Relaxed structures: Sn2SeS3

In Sn2SeS3, every S atom was replaced by O or Te. Each began in the structure of Sn2SeS3, and the atoms and the lattice relaxed within its symmetry.

Sn2SeS3 (R-3m), relaxed in WC (SIESTA):
{"group": "R-3m", "cell": {"a": 7.504, "c": 17.913}, "sites": [["S", "18h", 0.0075, 0.5038, 0.2508], ["Se", "6c", 0, 0, 0.2414], ["Sn", "3b", 0, 0, 0.5], ["Sn", "9e", 0, 0.5, 0]]}

Sn2SeO3 (R-3m), relaxed in WC (SIESTA):
{"group": "R-3m", "cell": {"a": 6.883, "c": 15.197}, "sites": [["O", "18h", 0.0619, 0.531, 0.2577], ["Se", "6c", 0, 0, 0.2149], ["Sn", "3b", 0, 0, 0.5], ["Sn", "9e", 0, 0.5, 0]]}

Sn2Te3Se (R-3m), relaxed in r2SCAN (VASP):
{"group": "R-3m", "cell": {"a": 8.077, "c": 20.625}, "sites": [["Se", "6c", 0, 0, 0.2384], ["Sn", "3a", 0, 0, 0], ["Sn", "9d", 0, 0.5, 0.5], ["Te", "18h", 0.0137, 0.5068, 0.2514]]}

Sn2Te3Se (R-3m), relaxed in PBEsol (VASP):
{"group": "R-3m", "cell": {"a": 7.812, "c": 20.424}, "sites": [["Se", "6c", 0, 0, 0.2429], ["Sn", "3a", 0, 0, 0], ["Sn", "9d", 0, 0.5, 0.5], ["Te", "18h", 0.0337, 0.5169, 0.2532]]}
